Relaxed structures: VMoPt4

Films of VMoPt4 with (100) faces were cut to different thicknesses. Each has the bulk's composition, and bare surfaces. Indices refer to the conventional cell of the ordered crystal (C2/m). The in-plane lattice was held at the bulk's, and all atoms relaxed.

The (100) surface of VMoPt4 (C2/m), 4.2 Å film, relaxed in PBE (VASP):
6
Lattice="7.8143 0 0 0 2.758 0 0 0 15.7333" pbc="T T F"
Pt 3.961 0 6.48
Pt 7.754 0 6.48
Mo 1.95 1.379 7.867
V 5.857 1.379 7.867
Pt 3.961 0 9.254
Pt 7.754 0 9.254

The (100) surface of VMoPt4 (C2/m), 8.4 Å film, relaxed in PBE (VASP):
12
Lattice="7.8143 0 0 0 2.758 0 0 0 19.9208" pbc="T T F"
Pt 4.017 0 6.572
Pt 7.699 0 6.556
Mo 1.95 1.379 7.869
V 5.856 1.379 7.956
Pt 7.793 0 9.238
Pt 3.92 0 9.253
Pt 1.93 1.379 10.668
Pt 5.872 1.379 10.682
V 7.808 0 11.965
Mo 3.9 0 12.052
Pt 1.834 1.379 13.349
Pt 5.966 1.379 13.364

The (100) surface of VMoPt4 (C2/m), 12.6 Å film, relaxed in PBE (VASP):
18
Lattice="7.8143 0 0 0 2.758 0 0 0 24.1084" pbc="T T F"
Pt 4.02 0 6.561
Pt 7.694 0 6.556
Mo 1.951 1.379 7.838
V 5.856 1.379 7.932
Pt 7.792 0 9.249
Pt 3.924 0 9.262
Pt 1.922 1.379 10.684
Pt 5.884 1.379 10.721
Mo 3.9 0 12.054
V 7.807 0 12.054
Pt 1.916 1.379 13.387
Pt 5.878 1.379 13.425
Pt 3.876 0 14.846
Pt 0.009 0 14.859
V 1.945 1.379 16.177
Mo 5.85 1.379 16.271
Pt 3.781 0 17.547
Pt 0.106 0 17.553

The (100) surface of VMoPt4 (C2/m), 16.8 Å film, relaxed in PBE (VASP):
24
Lattice="7.8143 0 0 0 2.758 0 0 0 28.2959" pbc="T T F"
Pt 4.018 0 6.563
Pt 7.696 0 6.557
Mo 1.95 1.379 7.84
V 5.856 1.379 7.932
Pt 7.793 0 9.25
Pt 3.922 0 9.259
Pt 1.923 1.379 10.684
Pt 5.883 1.379 10.714
Mo 3.9 0 12.042
V 7.808 0 12.033
Pt 1.912 1.379 13.39
Pt 5.884 1.379 13.423
Pt 0.024 0 14.906
Pt 3.867 0 14.873
V 1.943 1.379 16.263
Mo 5.851 1.379 16.254
Pt 0.014 0 17.612
Pt 3.868 0 17.582
Pt 1.958 1.379 19.046
Pt 5.829 1.379 19.037
V 3.894 0 20.364
Mo 7.801 0 20.456
Pt 2.055 1.379 21.739
Pt 5.733 1.379 21.733
